Computed properties of Al4As3Sb (Cm)

Al4As3Sb was built from In4As3Sb (Cm; itself made from InAs by substitution) by replacing In by Al.

How was it computed?
PBEsol: plane-wave DFT (VASP), gave the structure
HSE06: hybrid DFT (VASP), at the PBEsol geometry
PET-OMAD-S: machine-learned potential, relaxed for itself

Computing times, on virtual CPUs of a shared server
Method | k-points | One run
PBEsol (VASP) | 6×6×3 | 2.3 min on 1 CPU
r2SCAN+rVV10 (VASP) | 6×6×3 | 8.9 min on 1 CPU
HSE06 (VASP) | 3×3×2 | 6.3 min on 1 CPU
PET-OMAD-S | n/a | under 1 s on 1 CPU
One run is the wall time to compute the 8-atom cell from scratch, at fixed geometry with those k-points, plus any analysis of its bands, orbitals and charges, which differs between methods.

The HSE06 k-mesh misses a band edge, which was reached by a step of 0.20 eV along the PBEsol bands.

Where are the atoms?
The crystal is monoclinic (Cm). Its primitive cell in POSCAR format:
Al4As3Sb
1.0
-6.801 -2.0528 -0.0004
-6.801 2.0528 -0.0004
1.2425 0 -6.9966
As Al Sb
3 4 1
Direct
0.9984 0.9984 0.9932
0.5027 0.5027 0.5059
0.25 0.25 0.7517
0.0652 0.0652 0.6873
0.5515 0.5515 0.1838
0.8147 0.8147 0.9229
0.3187 0.3187 0.4563
0.7489 0.7489 0.2489

What does the calculation predict?
Property | PBEsol | HSE06 | PET-OMAD-S
Band gap (eV) | 0.92 | 1.73 | n/a
Formation energy (eV/atom) | −0.330 | n/a | −0.334
Volume per atom (Å³) | 24.42 | n/a | 24.35
Bulk modulus (GPa) | n/a | n/a | 62
Highest TO phonon at Γ (cm⁻¹) | 360 | n/a | 356

In PBEsol the gap is indirect; the valence edge is mainly Sb p and As p; the conduction edge is mainly Al p and As s. The tight-binding model GFN1-xTB has no result, as it failed a test of convergence.

What is known of its stability?
At 0 K, PBEsol finds no imaginary vibration at the zone centre.